Relaxed structures: MgZnHg2Te4

Biaxial strain was applied to MgZnHg2Te4 in the (001) plane. Positive strain is tensile. The atoms and the rest of the lattice relaxed, so that the only stress is the imposed one.

MgZnHg2Te4 (I-42m), relaxed in HSE06 (VASP):
{"group": "I-42m", "cell": {"a": 6.45, "c": 12.788}, "sites": [["Hg", "4d", 0, 0.5, 0.25], ["Mg", "2a", 0, 0, 0], ["Te", "8i", 0.2415, 0.2415, 0.3816], ["Zn", "2b", 0, 0, 0.5]]}

MgZnHg2Te4 (I-42m), relaxed in r2SCAN (VASP):
{"group": "I-42m", "cell": {"a": 6.452, "c": 12.764}, "sites": [["Hg", "4d", 0, 0.5, 0.25], ["Mg", "2a", 0, 0, 0], ["Te", "8i", 0.2406, 0.2406, 0.3825], ["Zn", "2b", 0, 0, 0.5]]}

MgZnHg2Te4 (I-42m), +1% biaxial strain in the (001) plane, relaxed in HSE06 (VASP):
{"group": "I-42m", "cell": {"a": 6.515, "c": 12.621}, "sites": [["Hg", "4d", 0, 0.5, 0.25], ["Mg", "2a", 0, 0, 0], ["Te", "8i", 0.2414, 0.2414, 0.3817], ["Zn", "2b", 0, 0, 0.5]]}

MgZnHg2Te4 (I-42m), +1% biaxial strain in the (001) plane, relaxed in PBEsol (VASP):
{"group": "I-42m", "cell": {"a": 6.477, "c": 12.47}, "sites": [["Hg", "4d", 0, 0.5, 0.25], ["Mg", "2a", 0, 0, 0], ["Te", "8i", 0.2395, 0.2395, 0.3819], ["Zn", "2b", 0, 0, 0.5]]}

MgZnHg2Te4 (I-42m), +1% biaxial strain in the (001) plane, relaxed in r2SCAN (VASP):
{"group": "I-42m", "cell": {"a": 6.517, "c": 12.592}, "sites": [["Hg", "4d", 0, 0.5, 0.25], ["Mg", "2a", 0, 0, 0], ["Te", "8i", 0.2405, 0.2405, 0.3826], ["Zn", "2b", 0, 0, 0.5]]}

MgZnHg2Te4 (I-42m), +2% biaxial strain in the (001) plane, relaxed in HSE06 (VASP):
{"group": "I-42m", "cell": {"a": 6.58, "c": 12.453}, "sites": [["Hg", "4d", 0, 0.5, 0.25], ["Mg", "2a", 0, 0, 0], ["Te", "8i", 0.2414, 0.2414, 0.3819], ["Zn", "2b", 0, 0, 0.5]]}

MgZnHg2Te4 (I-42m), +2% biaxial strain in the (001) plane, relaxed in PBEsol (VASP):
{"group": "I-42m", "cell": {"a": 6.541, "c": 12.292}, "sites": [["Hg", "4d", 0, 0.5, 0.25], ["Mg", "2a", 0, 0, 0], ["Te", "8i", 0.2394, 0.2394, 0.3821], ["Zn", "2b", 0, 0, 0.5]]}

MgZnHg2Te4 (I-42m), +2% biaxial strain in the (001) plane, relaxed in r2SCAN (VASP):
{"group": "I-42m", "cell": {"a": 6.582, "c": 12.42}, "sites": [["Hg", "4d", 0, 0.5, 0.25], ["Mg", "2a", 0, 0, 0], ["Te", "8i", 0.2404, 0.2404, 0.3828], ["Zn", "2b", 0, 0, 0.5]]}

MgZnHg2Te4 (I-42m), +3% biaxial strain in the (001) plane, relaxed in HSE06 (VASP):
{"group": "I-42m", "cell": {"a": 6.644, "c": 12.282}, "sites": [["Hg", "4d", 0, 0.5, 0.25], ["Mg", "2a", 0, 0, 0], ["Te", "8i", 0.2413, 0.2413, 0.382], ["Zn", "2b", 0, 0, 0.5]]}

MgZnHg2Te4 (I-42m), +3% biaxial strain in the (001) plane, relaxed in PBEsol (VASP):
{"group": "I-42m", "cell": {"a": 6.605, "c": 12.11}, "sites": [["Hg", "4d", 0, 0.5, 0.25], ["Mg", "2a", 0, 0, 0], ["Te", "8i", 0.2393, 0.2393, 0.3823], ["Zn", "2b", 0, 0, 0.5]]}

MgZnHg2Te4 (I-42m), +3% biaxial strain in the (001) plane, relaxed in r2SCAN (VASP):
{"group": "I-42m", "cell": {"a": 6.646, "c": 12.24}, "sites": [["Hg", "4d", 0, 0.5, 0.25], ["Mg", "2a", 0, 0, 0], ["Te", "8i", 0.2404, 0.2404, 0.383], ["Zn", "2b", 0, 0, 0.5]]}

MgZnHg2Te4 (I-42m), +3% biaxial strain in the (001) plane, other dimensions held, relaxed in HSE06 (VASP):
{"group": "I-42m", "cell": {"a": 6.644, "c": 12.787}, "sites": [["Hg", "4d", 0, 0.5, 0.25], ["Mg", "2a", 0, 0, 0], ["Te", "8i", 0.2412, 0.2412, 0.3813], ["Zn", "2b", 0, 0, 0.5]]}

MgZnHg2Te4 (I-42m), +3% biaxial strain in the (001) plane, other dimensions held, relaxed in PBEsol (VASP):
{"group": "I-42m", "cell": {"a": 6.605, "c": 12.646}, "sites": [["Hg", "4d", 0, 0.5, 0.25], ["Mg", "2a", 0, 0, 0], ["Te", "8i", 0.239, 0.239, 0.3815], ["Zn", "2b", 0, 0, 0.5]]}

MgZnHg2Te4 (I-42m), +3% biaxial strain in the (001) plane, other dimensions held, relaxed in r2SCAN (VASP):
{"group": "I-42m", "cell": {"a": 6.646, "c": 12.764}, "sites": [["Hg", "4d", 0, 0.5, 0.25], ["Mg", "2a", 0, 0, 0], ["Te", "8i", 0.2402, 0.2402, 0.3823], ["Zn", "2b", 0, 0, 0.5]]}
